Relaxed structures: K3Sb

Films of K3Sb with (110) faces were cut to different thicknesses. Each has the bulk's composition, and bare surfaces. The in-plane lattice was held at the bulk's, and all atoms relaxed.

The (110) surface of K3Sb (Fm-3m), 5.9 Å film, relaxed in PBEsol (VASP):
8
Lattice="5.9386 0 0 0 8.3984 0 0 0 15.9693" pbc="T T F"
K 0 2.37 6.214
K 0 6.028 6.214
K 2.969 0 6.777
Sb 2.969 4.199 7.126
Sb 0 0 8.843
K 0 4.199 9.192
K 2.969 1.829 9.756
K 2.969 6.569 9.756

The (110) surface of K3Sb (Fm-3m), 8.9 Å film, relaxed in PBEsol (VASP):
12
Lattice="5.9386 0 0 0 8.3984 0 0 0 18.9386" pbc="T T F"
K 0 2.408 6.101
K 0 5.991 6.101
Sb 2.969 4.199 6.638
K 2.969 0 6.965
Sb 0 0 9.469
K 2.969 2.24 9.469
K 0 4.199 9.469
K 2.969 6.159 9.469
K 2.969 0 11.974
Sb 2.969 4.199 12.3
K 0 2.408 12.838
K 0 5.991 12.838

The (110) surface of K3Sb (Fm-3m), 11.9 Å film, relaxed in PBEsol (VASP):
16
Lattice="5.9386 0 0 0 8.3984 0 0 0 21.9079" pbc="T T F"
K 0 2.337 6.015
K 0 6.062 6.015
Sb 2.969 4.199 6.789
K 2.969 0 6.989
K 0 4.199 8.988
Sb 0 0 9.103
K 2.969 2.137 9.69
K 2.969 6.262 9.69
K 0 2.062 12.218
K 0 6.336 12.218
Sb 2.969 4.199 12.805
K 2.969 0 12.92
K 0 4.199 14.919
Sb 0 0 15.119
K 2.969 1.862 15.893
K 2.969 6.536 15.893
